Crystal record: Al3PNSb (P3m1)

Al3PNSb was modelled from In3PAsSb (P3m1; itself made from InAs by substitution) by replacing In by Al, then replacing As by N.

We optimised the atoms and lattice with plane-wave PBE in VASP, keeping the symmetry. For comparison we relaxed it with the machine-learned potential PET-OMat-S.

Computing times, on virtual CPUs of a shared server
Method | k-points | One run
PBE (VASP) | 10×10×4 | 72 s on 1 CPU
PET-OMat-S | n/a | under 1 s on 1 CPU
One run is the wall time to compute the 6-atom cell from scratch, at fixed geometry with those k-points, plus any analysis of its bands, orbitals and charges, which differs between methods.

The density of states is a broadened average over interpolated bands, and can be 20% or more from the value at the Fermi level itself. The formation energy's elemental references include orthorhombic P.

data_Al3PNSb
_symmetry_space_group_name_H-M 'P3m1'
_symmetry_Int_Tables_number 156
_cell_length_a 3.717
_cell_length_b 3.717
_cell_length_c 9.747
_cell_angle_alpha 90
_cell_angle_beta 90
_cell_angle_gamma 120
loop_
_atom_site_label
_atom_site_fract_x
_atom_site_fract_y
_atom_site_fract_z
P1 0.3333 0.6667 0.6981
N1 0 0 0.987
Al1 0 0 0.1786
Al2 0.6667 0.3333 0.6102
Al3 0.3333 0.6667 0.944
Sb1 0.6667 0.3333 0.3322

Property | PBE | PET-OMat-S
Formation energy (eV/atom) | −0.271 | −0.305
Volume per atom (Å³) | 19.44 | 19.40
Bulk modulus (GPa) | 70 | 72
Density of states at E_F (states/eV per atom) | 0.29 | n/a
Shear modulus (GPa) | 24 | 25
Debye temperature from elasticity (K) | 322 | 332
Highest phonon at Γ (cm⁻¹) | 677 | 684

It has no band gap in PBE.

At 0 K, PBE finds no imaginary vibration at the zone centre.